TiMo3C2Si2 (P3m1)

This crystal was built from TiCr3C2Si2 (P3m1; itself made from TiCr3Al2C2 by substitution) by replacing Cr by Mo.

PBEsol: plane-wave DFT (GPAW), gave the structure
MACE-MPA-0: machine-learned potential, relaxed for itself

Computing times, on virtual CPUs of a shared Intel Xeon (Granite Rapids) server
Method | k-points | One run
PBEsol (GPAW) | 14×14×3 | 1.8 min on 4 CPUs
MACE-MPA-0 | n/a | under 1 s on 1 CPU
One run is the wall time to compute the 8-atom cell from scratch, at fixed geometry with those k-points, plus any analysis of its bands, orbitals and charges, which differs between methods.

The formation energy's elemental references include diamond-cubic C. The density of states is a broadened average over interpolated bands, and can be 20% or more from the value at the Fermi level itself.

The crystal is trigonal (P3m1). Its primitive cell in extended XYZ format, in Å:
8
Lattice="1.5354 -2.6594 0 -3.0708 0 0 0 0 -12.3035" pbc="T T T"
C -1.535 -0.886 -6.155
C -1.535 -0.886 -12.301
Si 0 0 -9.226
Si 0 -1.773 -3.043
Ti 0 0 -5.012
Mo 0 -1.773 -7.311
Mo 0 -1.773 -11.159
Mo 0 0 -1.159

At 0 K, MACE-MPA-0 finds no imaginary vibration in a supercell of 32 atoms.

Formation energy (eV/atom): PBEsol gives −0.410, MACE-MPA-0 gives −0.352
Volume per atom (Å³): PBEsol gives 12.56, MACE-MPA-0 gives 12.44
Bulk modulus (GPa): MACE-MPA-0 gives 196
Density of states at E_F (states/eV per atom): PBEsol gives 0.53

It has no band gap in PBEsol, and the states at the Fermi level are mainly Mo d. Local-orbital PBEsol in the program CP2K has no result, as it didn't converge within the allowed steps.